Computed properties of LaScSe2O2 (Aea2)

This crystal was built from YSO (Cmce) by replacing S by Se, then replacing Y by Sc, then replacing 50% of the Sc by La in an ordered pattern.

Structure relaxed by r2SCAN in our DFT code. Relaxed separately: the hybrid HSE06 (our DFT code) and PBEsol (our DFT code).

Computing times, on virtual CPUs of a shared AMD EPYC server
Method | k-points | One run
r2SCAN (our DFT code) | 7×7×6 | 2.6 min on 1 CPU
PBEsol (our DFT code) | 7×7×6 | 2.1 min on 1 CPU
r2SCAN-L (VASP) | 7×7×6 | not given
r2SCAN+D3(BJ)-ATM (our DFT code) | 7×7×6 | 1.9 min on 1 CPU
HSE06 (our DFT code) | 7×7×6 | 79 s on 12 CPUs
HISS (our DFT code) | 7×7×6 | 87 s on 12 CPUs
One run is the wall time to compute the 12-atom cell from scratch, at fixed geometry with those k-points, plus any analysis of its bands, orbitals and charges, which differs between methods.

A machine-learned potential finds that this structure, once disturbed, distorts and gains at least 38 meV per atom.

Band gap (eV): r2SCAN gives 0.71, HSE06 gives 1.16, PBEsol gives 0.14
Formation energy (eV/atom): r2SCAN gives −2.634, HSE06 gives −2.548, PBEsol gives −2.456
Volume per atom (Å³): r2SCAN gives 18.75, HSE06 gives 18.65, PBEsol gives 17.79
Harmonic-mean electron mass (m_e): r2SCAN gives 0.452, HSE06 gives 0.421

In r2SCAN the gap is indirect; the valence edge is mainly Se p. The hybrid HISS in our DFT code disagrees on the band gap, giving 1.60 eV. PBEsol in the program GPAW has no result, as it didn't converge within the allowed steps.

At 0 K, r2SCAN finds it unstable, with imaginary vibration at the zone centre (down to 129i cm⁻¹).

{"space_group": "Aea2 (No. 41)", "abc_angstrom": [5.871, 5.97, 12.838], "angles": [90, 90, 90], "sites": [["O", "8b", 0.2042, 0.195, 0.2443], ["Se", "8b", 0.1451, 0.3607, 0.0116], ["La", "4a", 0, 0, 0.8275], ["Sc", "4a", 0, 0, 0.1607]]}

La has 4 O at 2.35 to 2.43 Å.